Relaxed structures: MoPd4

In MoPd4, every Pd atom was replaced by Ni, Cu or Au. Each began in the structure of MoPd4, and the atoms and the lattice relaxed within its symmetry.

MoPd4 (R-3m), relaxed in BEEF-vdW (VASP):
{"group": "R-3m", "cell": {"a": 2.806, "c": 34.492}, "sites": [["Mo", "3a", 0, 0, 0], ["Pd", "6c", 0, 0, 0.2007], ["Pd", "6c", 0, 0, 0.3979]]}

MoNi4 (R-3m), spin-polarized, relaxed in BEEF-vdW (VASP):
{"group": "R-3m", "cell": {"a": 2.605, "c": 31.234}, "sites": [["Mo", "3a", 0, 0, 0], ["Ni", "6c", 0, 0, 0.1985], ["Ni", "6c", 0, 0, 0.4034]]}

MoCu4 (R-3m), relaxed in r2SCAN (our DFT code):
{"group": "R-3m", "cell": {"a": 2.613, "c": 31.829}, "sites": [["Cu", "6c", 0, 0, 0.1984], ["Cu", "6c", 0, 0, 0.4046], ["Mo", "3a", 0, 0, 0]]}

MoCu4 (R-3m), relaxed in PBEsol (our DFT code):
{"group": "R-3m", "cell": {"a": 2.6, "c": 31.666}, "sites": [["Cu", "6c", 0, 0, 0.1985], ["Cu", "6c", 0, 0, 0.4044], ["Mo", "3a", 0, 0, 0]]}

MoCu4 (R-3m), relaxed in BEEF-vdW (VASP):
{"group": "R-3m", "cell": {"a": 2.66, "c": 32.482}, "sites": [["Cu", "6c", 0, 0, 0.1987], ["Cu", "6c", 0, 0, 0.4038], ["Mo", "3a", 0, 0, 0]]}

MoAu4 (R-3m), unstable to distortion according to a learned potential, relaxed in r2SCAN (our DFT code):
{"group": "R-3m", "cell": {"a": 2.865, "c": 36.012}, "sites": [["Au", "6c", 0, 0, 0.2012], ["Au", "6c", 0, 0, 0.3972], ["Mo", "3a", 0, 0, 0]]}

MoAu4 (R-3m), unstable to distortion according to a learned potential, relaxed in PBEsol (our DFT code):
{"group": "R-3m", "cell": {"a": 2.846, "c": 35.484}, "sites": [["Au", "6c", 0, 0, 0.201], ["Au", "6c", 0, 0, 0.3975], ["Mo", "3a", 0, 0, 0]]}

MoAu4 (R-3m), unstable to distortion according to a learned potential, relaxed in BEEF-vdW (VASP):
{"group": "R-3m", "cell": {"a": 2.912, "c": 36.57}, "sites": [["Au", "6c", 0, 0, 0.2014], ["Au", "6c", 0, 0, 0.3968], ["Mo", "3a", 0, 0, 0]]}

MoCu4 (R-3m), held on the lattice of MoPd4, relaxed in r2SCAN (our DFT code):
{"group": "R-3m", "cell": {"a": 2.764, "c": 33.959}, "sites": [["Cu", "6c", 0, 0, 0.1992], ["Cu", "6c", 0, 0, 0.4028], ["Mo", "3a", 0, 0, 0]]}

MoCu4 (R-3m), held on the lattice of MoPd4, relaxed in PBEsol (our DFT code):
{"group": "R-3m", "cell": {"a": 2.744, "c": 33.652}, "sites": [["Cu", "6c", 0, 0, 0.1992], ["Cu", "6c", 0, 0, 0.4026], ["Mo", "3a", 0, 0, 0]]}

MoCu4 (R-3m), held on the lattice of MoPd4, relaxed in BEEF-vdW (VASP):
{"group": "R-3m", "cell": {"a": 2.806, "c": 34.492}, "sites": [["Cu", "6c", 0, 0, 0.1997], ["Cu", "6c", 0, 0, 0.4015], ["Mo", "3a", 0, 0, 0]]}
